Si3GeSn2 (I-4m2)

The starting structure is that of Si (Fd-3m), with 1/6 of the Si replaced by Ge and 1/3 of the Si replaced by Sn in one ordered arrangement.

Method
We optimised the atoms and lattice with plane-wave PBEsol in GPAW, keeping the symmetry. We then ran the hybrid HSEsol (VASP) on the result. For comparison we relaxed it with the machine-learned potential MACE-MPA-0.

Computing times, on virtual CPUs of a shared server
Method | k-points | One run
PBEsol (GPAW) | 7×7×7 | 5.9 min on 2 CPUs
GLLB-SC (GPAW) | 7×7×7 | 6.7 min on 2 CPUs
HSEsol (VASP) | 4×4×4 | not given
MACE-MPA-0 | n/a | under 1 s on 1 CPU
One run is the wall time to compute the 6-atom cell from scratch, at fixed geometry with those k-points, plus any analysis of its bands, orbitals and charges, which differs between methods.

The hardness isn't simulated, but is estimated as 0.151 times the shear modulus, by Teter's empirical rule. In tests on known covalent crystals, that was typically within 20% of the measured hardness, and at times 50% off. It leaves out the hardening of real samples by alloying, dopants and other defects.

Structure
The crystal is tetragonal (I-4m2). Its primitive cell in fractional coordinates:
a, b, c = 4.134, 4.134, 9.255 Å; α, β, γ = 102.91°, 77.09°, 90°
Si 0.8257 0.1743 0.3486
Si 0.1743 0.8257 0.6514
Si 0.5 0.5 0
Ge 0.25 0.25 0.5
Sn 0.587 0.913 0.826
Sn 0.913 0.587 0.174

Properties
Property | PBEsol | HSEsol | MACE-MPA-0
Band gap (eV) | 0.21 | 0.80 | n/a
Formation energy (eV/atom) | 0.127 | n/a | 0.126
Volume per atom (Å³) | 25.02 | n/a | 25.47
Bulk modulus (GPa) | 67 | n/a | 68
Vickers hardness estimate (GPa) | 6.4 | n/a | 4.2

The PBEsol gap is so narrow that the bands may be crossed or inverted.

Stability
At 0 K, PBEsol finds no imaginary vibration at the zone centre. In PBEsol it is unstable against its elements.